Crystal record: Ag4InSnSb2 (Pmm2)

The starting structure is that of Ag3In (Pm-3m), with 1/2 of the In replaced by Sn and 1/3 of the Ag replaced by Sb in one ordered arrangement.

The geometry is from r2SCAN (VASP, 450 eV cutoff) under symmetry constraints. Values from PBEsol (VASP) and the machine-learned potential PET-OMat-S follow a separate relaxation.

Computing times, on virtual CPUs of a shared Intel Xeon server
Method | k-points | One run
r2SCAN (VASP) | 9×9×4 | not given
r2SCAN (GPAW) | 9×9×4 | 5.4 min on 8 CPUs
PBEsol (VASP) | 9×9×4 | not given
TM (VASP) | 9×9×4 | not given
PET-OMat-S | n/a | under 1 s on 1 CPU
One run is the wall time to compute the 8-atom cell from scratch, at fixed geometry with those k-points, plus any analysis of its bands, orbitals and charges, which differs between methods.

A machine-learned potential finds that this structure, once disturbed, distorts and gains at least 14 meV per atom. The density of states is a broadened average over interpolated bands, and can be 20% or more from the value at the Fermi level itself.

The crystal is orthorhombic (Pmm2). Its primitive cell in POSCAR format:
Ag4InSnSb2
1.0
4.1747 0 0
0 4.2566 0
0 0 10.2169
Ag In Sn Sb
4 1 1 2
Direct
0 0.5 0.6909
0 0.5 0.2805
0.5 0 0.2748
0.5 0.5 0.4853
0 0 0.9766
0 0 0.4837
0.5 0 0.7304
0.5 0.5 0.0779

Property | r2SCAN | PBEsol | PET-OMat-S
Formation energy (eV/atom) | 0.110 | 0.065 | 0.067
Volume per atom (Å³) | 22.69 | 21.68 | 23.39
Density of states at E_F (states/eV per atom) | 0.34 | 0.35 | n/a

It has no band gap in r2SCAN.

At 0 K, PET-OMat-S finds a vibration that is very soft or unstable. In r2SCAN it is unstable against its elements.